Relaxed structures: CrRhAs

In CrRhAs, one Cr atom in 9 was replaced by V, Cu or Mo. All runs used one cell of 27 atoms, in which the atoms and the lattice relaxed.

CrRhAs (P31m), spin-polarized, not the ground state, relaxed in r2SCAN:
{"group": "P31m", "cell": {"a": 6.476, "c": 3.722}, "sites": [["As", "1a", 0, 0, 0.9997], ["As", "2b", "1/3", "2/3", 0.5004], ["Cr", "3c", 0, 0.4079, 0.0001], ["Rh", "3c", 0, 0.7482, 0.4997]]}

CrRhAs (started in P31m), spin-polarized, not the ground state, relaxed in PBEsol:
{"group": "P-62m", "cell": {"a": 6.385, "c": 3.678}, "sites": [["As", "1b", 0, 0, 0.5], ["As", "2c", "1/3", "2/3", 0], ["Cr", "3g", 0, 0.4084, 0.5], ["Rh", "3f", 0, 0.7447, 0]]}

V substituting for Cr in CrRhAs (P31m), 1 in 9, spin-polarized, not the ground state, relaxed in r2SCAN:
27
Lattice="6.47 0 3.7328 -3.2347 5.5966 3.7323 -3.2347 -5.5966 3.7323" pbc="T T T"
As 0.016 0 0.008
Cr -1.329 -2.284 3.728
As -0.014 0 3.726
Cr 2.635 0 3.732
Cr -1.329 2.284 3.728
Rh -2.415 -4.189 5.596
As -0.004 -3.73 5.605
As -3.234 -1.867 5.601
As 3.23 -1.87 5.589
Rh 0.811 -1.413 5.584
Rh -1.63 0 5.62
Rh 4.834 0 5.587
Rh 0.811 1.413 5.584
As -3.234 1.867 5.601
As 3.23 1.87 5.589
As -0.004 3.73 5.605
Rh -2.415 4.189 5.596
Cr 1.905 -3.316 7.461
Cr -1.335 -2.259 7.473
V -3.792 0 7.476
As 0.021 0 7.463
Cr 2.652 0 7.459
Cr -1.335 2.259 7.473
Cr 1.905 3.316 7.461
Rh 0.827 -1.403 9.348
Rh -1.625 0 9.321
Rh 0.827 1.403 9.348

V substituting for Cr in CrRhAs (P31m), 1 in 9, spin-polarized, not the ground state, relaxed in PBEsol (doubtful):
27
Lattice="6.3831 0 3.687 -3.191 5.4885 3.6859 -3.191 -5.4885 3.6859" pbc="T T T"
As 0.028 0 0.022
Cr -1.272 -2.298 3.669
As -0.003 0 3.665
Cr 2.597 0 3.689
Cr -1.272 2.298 3.669
Rh -2.366 -4.063 5.53
As -3.192 -1.815 5.47
As 3.181 -1.831 5.52
Rh 0.804 -1.408 5.508
Rh -1.617 0 5.524
Rh 4.737 0 5.526
Rh 0.804 1.408 5.508
As -3.192 1.815 5.47
As 3.181 1.831 5.52
Rh -2.366 4.063 5.53
As -0.003 -3.66 5.605
As -0.003 3.66 5.605
Cr 1.907 -3.237 7.372
Cr -1.369 -2.164 7.387
V -3.741 0 7.384
As 0.023 0 7.37
Cr 2.6 0 7.367
Cr -1.369 2.164 7.387
Cr 1.907 3.237 7.372
Rh 0.818 -1.405 9.229
Rh -1.623 0 9.227
Rh 0.818 1.405 9.229

Cu substituting for Cr in CrRhAs (P31m), 1 in 9, spin-polarized, not the ground state, relaxed in r2SCAN:
27
Lattice="6.4325 0 3.7126 -3.2167 5.6205 3.7134 -3.2167 -5.6205 3.7134" pbc="T T T"
Cr -1.297 -2.3 3.715
As -0.018 0 3.72
Cr 2.624 0 3.703
Cr -1.297 2.3 3.715
As -3.215 -1.883 5.532
As -3.215 1.883 5.532
Rh -2.405 -4.206 5.555
As -0.003 -3.74 5.605
As 3.219 -1.873 5.567
Rh 0.807 -1.416 5.561
Rh 4.805 0 5.568
Rh 0.807 1.416 5.561
As 3.219 1.873 5.567
As -0.003 3.74 5.605
Rh -2.405 4.206 5.555
Rh -1.639 0 5.651
Cr 1.904 -3.329 7.419
Cr -1.325 -2.279 7.43
Cu -3.837 0 7.43
As 0.054 0 7.434
Cr 2.651 0 7.436
Cr -1.325 2.279 7.43
Cr 1.904 3.329 7.419
Rh -1.64 0 9.207
Rh 0.811 -1.424 9.308
Rh 0.811 1.424 9.308
As -0.006 0 11.128

Cu substituting for Cr in CrRhAs (P31m), 1 in 9, spin-polarized, not the ground state, relaxed in PBEsol:
27
Lattice="6.3497 0 3.6567 -3.1796 5.557 3.6649 -3.1796 -5.557 3.6649" pbc="T T T"
Cr 2.603 0 3.63
As 6.262 0 3.632
Cr -1.289 -2.241 3.672
As -0.002 0 3.67
Cr -1.289 2.241 3.672
Rh -2.372 -4.143 5.454
As -0.002 -3.696 5.518
As -3.178 -1.865 5.452
As 3.175 -1.846 5.503
Rh 0.807 -1.417 5.482
Rh 4.721 0 5.514
Rh 0.807 1.417 5.482
As 3.175 1.846 5.503
As -3.178 1.865 5.452
As -0.002 3.696 5.518
Rh -2.372 4.143 5.454
Rh -1.64 0 5.613
Cr 1.857 -3.287 7.319
Cr -1.272 -2.289 7.322
Cu -3.839 0 7.319
As 0.095 0 7.342
Cr -1.272 2.289 7.322
Cr 1.857 3.287 7.319
Cr 2.618 0 7.354
Rh -1.656 0 9.014
Rh 0.8 -1.433 9.215
Rh 0.8 1.433 9.215

Mo substituting for Cr in CrRhAs (P31m), 1 in 9, spin-polarized, not the ground state, relaxed in r2SCAN:
27
Lattice="6.4842 0 3.749 -3.2479 5.5386 3.7592 -3.2479 -5.5386 3.7592" pbc="T T T"
Rh 0.803 -1.434 1.963
Rh 0.803 1.434 1.963
As -0.078 0 3.749
Cr -1.334 -2.342 3.752
Cr 2.617 0 3.77
Cr -1.334 2.342 3.752
As 3.232 -1.856 5.621
As -3.258 -1.812 5.627
Rh 0.808 -1.419 5.586
Rh -1.631 0 5.632
Rh 4.838 0 5.551
Rh 0.808 1.419 5.586
As -3.258 1.812 5.627
As 3.232 1.856 5.621
As -0.029 -3.716 5.678
As -0.029 3.716 5.678
Cr 1.923 -3.298 7.494
Cr -1.396 -2.164 7.544
As -6.342 0 7.541
Mo -3.813 0 7.546
As 0.021 0 7.477
Cr 2.67 0 7.455
Cr -1.396 2.164 7.544
Cr 1.923 3.298 7.494
Rh 0.836 -1.394 9.336
Rh 0.836 1.394 9.336
Rh -1.622 0 9.455

Mo substituting for Cr in CrRhAs (P31m), 1 in 9, spin-polarized, not the ground state, relaxed in PBEsol:
27
Lattice="6.3876 0 3.6937 -3.2009 5.4662 3.7061 -3.2009 -5.4662 3.7061" pbc="T T T"
Cr -1.291 -2.335 3.686
As -0.079 0 3.668
Cr 2.566 0 3.708
Cr -1.291 2.335 3.686
Rh 4.746 0 5.449
As -3.215 -1.778 5.498
As 3.179 -1.826 5.523
Rh 0.802 -1.409 5.491
Rh -1.615 0 5.532
Rh 0.802 1.409 5.491
As -3.215 1.778 5.498
As 3.179 1.826 5.523
Rh -2.4 -4.012 5.633
Rh -2.4 4.012 5.633
As -0.024 -3.655 5.663
As -0.024 3.655 5.663
Cr 2.614 0 7.343
Cr 1.926 -3.218 7.387
As 0.016 0 7.375
Cr 1.926 3.218 7.387
Cr -1.429 -2.079 7.452
As -6.241 0 7.451
Mo -3.72 0 7.456
Cr -1.429 2.079 7.452
Rh 0.808 -1.4 9.216
Rh 0.808 1.4 9.216
Rh -1.603 0 9.369
